InNa7O4 (P2/m)

This crystal was built from InCu7O4 (P2/m; itself made from Cu2O by substitution) by replacing Cu by Na.

Method
We optimised the atoms and lattice with plane-wave PBE in VASP, keeping the symmetry. For comparison we relaxed it with the machine-learned potential MACE-MPA-0.

Computing times, on virtual CPUs of a shared server
Method | k-points | One run
PBE (VASP) | 6×4×4 | 3.7 min on 2 CPUs
MACE-MPA-0 | n/a | under 1 s on 1 CPU
One run is the wall time to compute the 12-atom cell from scratch, at fixed geometry with those k-points, plus any analysis of its bands, orbitals and charges, which differs between methods.

The cell's proportions changed by 35% as it relaxed. A machine-learned potential finds that this structure, once disturbed, distorts and gains at least 219 meV per atom.

Structure
data_InNa7O4
_symmetry_space_group_name_H-M 'P2/m'
_symmetry_Int_Tables_number 10
_cell_length_a 5.604
_cell_length_b 6.871
_cell_length_c 6.818
_cell_angle_alpha 90
_cell_angle_beta 90.59
_cell_angle_gamma 90
loop_
_atom_site_label
_atom_site_fract_x
_atom_site_fract_y
_atom_site_fract_z
O1 0.2496 0.5 0.251
O2 0.7491 0 0.25
Na1 0.0082 0.2498 0.746
Na2 0.5 0.5 0
Na3 0.5 0 0.5
Na4 0.5 0 0
In1 0.5 0.5 0.5

Stability
At 0 K, MACE-MPA-0 finds it unstable, with imaginary vibration at the zone centre (down to 115i cm⁻¹).

Properties
Property | Method and value
Band gap (eV) | PBE gives 0.11
Formation energy (eV/atom) | PBE gives −0.931, MACE-MPA-0 gives −0.976
Volume per atom (Å³) | PBE gives 21.88, MACE-MPA-0 gives 21.37